Relaxed structures: Ta5Mo

In Ta5Mo, every Ta atom was replaced by Ti, Zr or Hf. Each began in the structure of Ta5Mo, and the atoms and the lattice relaxed within its symmetry.

Ta5Mo (Cmmm), relaxed in BEEF-vdW (VASP):
{"group": "Cmmm", "cell": {"a": 4.669, "b": 14.024, "c": 3.279}, "sites": [["Mo", "2c", 0, 0.5, 0.5], ["Ta", "2a", 0, 0, 0], ["Ta", "4i", 0, 0.3399, 0], ["Ta", "4j", 0, 0.1705, 0.5]]}

Ta5Mo (Cmmm), relaxed in HISS (our DFT code):
{"group": "Cmmm", "cell": {"a": 4.609, "b": 14.008, "c": 3.274}, "sites": [["Mo", "2c", 0, 0.5, 0.5], ["Ta", "2a", 0, 0, 0], ["Ta", "4i", 0, 0.3436, 0], ["Ta", "4j", 0, 0.1744, 0.5]]}

Ta5Mo (Cmmm), relaxed in HSE06 (our DFT code):
{"group": "Cmmm", "cell": {"a": 4.616, "b": 13.973, "c": 3.278}, "sites": [["Mo", "2c", 0, 0.5, 0.5], ["Ta", "2a", 0, 0, 0], ["Ta", "4i", 0, 0.3426, 0], ["Ta", "4j", 0, 0.1737, 0.5]]}

Ti5Mo (Cmmm), relaxed in BEEF-vdW (VASP):
{"group": "Cmmm", "cell": {"a": 4.585, "b": 14.014, "c": 3.158}, "sites": [["Mo", "2c", 0, 0.5, 0.5], ["Ti", "2a", 0, 0, 0], ["Ti", "4i", 0, 0.3534, 0], ["Ti", "4j", 0, 0.1783, 0.5]]}

Zr5Mo (Cmmm), relaxed in PBEsol (our DFT code):
{"group": "Cmmm", "cell": {"a": 4.964, "b": 15.157, "c": 3.338}, "sites": [["Mo", "2c", 0, 0.5, 0.5], ["Zr", "2a", 0, 0, 0], ["Zr", "4i", 0, 0.3577, 0], ["Zr", "4j", 0, 0.1779, 0.5]]}

Zr5Mo (Cmmm), relaxed in BEEF-vdW (VASP):
{"group": "Cmmm", "cell": {"a": 5.031, "b": 15.431, "c": 3.391}, "sites": [["Mo", "2c", 0, 0.5, 0.5], ["Zr", "2a", 0, 0, 0], ["Zr", "4i", 0, 0.3586, 0], ["Zr", "4j", 0, 0.1792, 0.5]]}

Zr5Mo (Cmmm), relaxed in HSE06 (our DFT code):
{"group": "Cmmm", "cell": {"a": 4.988, "b": 15.565, "c": 3.389}, "sites": [["Mo", "2c", 0, 0.5, 0.5], ["Zr", "2a", 0, 0, 0], ["Zr", "4i", 0, 0.3634, 0], ["Zr", "4j", 0, 0.1819, 0.5]]}

Hf5Mo (Cmmm), relaxed in PBEsol (our DFT code):
{"group": "Cmmm", "cell": {"a": 4.878, "b": 15.122, "c": 3.32}, "sites": [["Hf", "2a", 0, 0, 0], ["Hf", "4i", 0, 0.3592, 0], ["Hf", "4j", 0, 0.1812, 0.5], ["Mo", "2c", 0, 0.5, 0.5]]}

Hf5Mo (Cmmm), relaxed in BEEF-vdW (VASP):
{"group": "Cmmm", "cell": {"a": 4.941, "b": 15.317, "c": 3.369}, "sites": [["Hf", "2a", 0, 0, 0], ["Hf", "4i", 0, 0.3596, 0], ["Hf", "4j", 0, 0.1815, 0.5], ["Mo", "2c", 0, 0.5, 0.5]]}

Hf5Mo (Cmmm), relaxed in r2SCAN+SOC (our DFT code):
{"group": "Cmmm", "cell": {"a": 4.917, "b": 15.265, "c": 3.364}, "sites": [["Hf", "2a", 0, 0, 0], ["Hf", "4i", 0, 0.3607, 0], ["Hf", "4j", 0, 0.182, 0.5], ["Mo", "2c", 0, 0.5, 0.5]]}

Hf5Mo (Cmmm), relaxed in HISS (our DFT code):
{"group": "Cmmm", "cell": {"a": 4.946, "b": 15.345, "c": 3.398}, "sites": [["Hf", "2a", 0, 0, 0], ["Hf", "4i", 0, 0.3635, 0], ["Hf", "4j", 0, 0.182, 0.5], ["Mo", "2c", 0, 0.5, 0.5]]}

Hf5Mo (Cmmm), relaxed in HSE06 (our DFT code):
{"group": "Cmmm", "cell": {"a": 4.937, "b": 15.366, "c": 3.389}, "sites": [["Hf", "2a", 0, 0, 0], ["Hf", "4i", 0, 0.363, 0], ["Hf", "4j", 0, 0.1823, 0.5], ["Mo", "2c", 0, 0.5, 0.5]]}

Hf5Mo (Cmmm), held on the lattice of Ta5Mo, relaxed in r2SCAN (our DFT code):
{"group": "Cmmm", "cell": {"a": 4.637, "b": 13.965, "c": 3.26}, "sites": [["Hf", "2a", 0, 0, 0], ["Hf", "4i", 0, 0.3531, 0], ["Hf", "4j", 0, 0.1777, 0.5], ["Mo", "2c", 0, 0.5, 0.5]]}

Hf5Mo (Cmmm), held on the lattice of Ta5Mo, relaxed in PBEsol (our DFT code):
{"group": "Cmmm", "cell": {"a": 4.615, "b": 13.819, "c": 3.239}, "sites": [["Hf", "2a", 0, 0, 0], ["Hf", "4i", 0, 0.3505, 0], ["Hf", "4j", 0, 0.1761, 0.5], ["Mo", "2c", 0, 0.5, 0.5]]}

Hf5Mo (Cmmm), held on the lattice of Ta5Mo, relaxed in BEEF-vdW (VASP):
{"group": "Cmmm", "cell": {"a": 4.669, "b": 14.024, "c": 3.279}, "sites": [["Hf", "2a", 0, 0, 0], ["Hf", "4i", 0, 0.3522, 0], ["Hf", "4j", 0, 0.1772, 0.5], ["Mo", "2c", 0, 0.5, 0.5]]}

Hf5Mo (Cmmm), held on the lattice of Ta5Mo, relaxed in HSE06 (our DFT code):
{"group": "Cmmm", "cell": {"a": 4.617, "b": 13.972, "c": 3.278}, "sites": [["Hf", "2a", 0, 0, 0], ["Hf", "4i", 0, 0.3557, 0], ["Hf", "4j", 0, 0.1792, 0.5], ["Mo", "2c", 0, 0.5, 0.5]]}
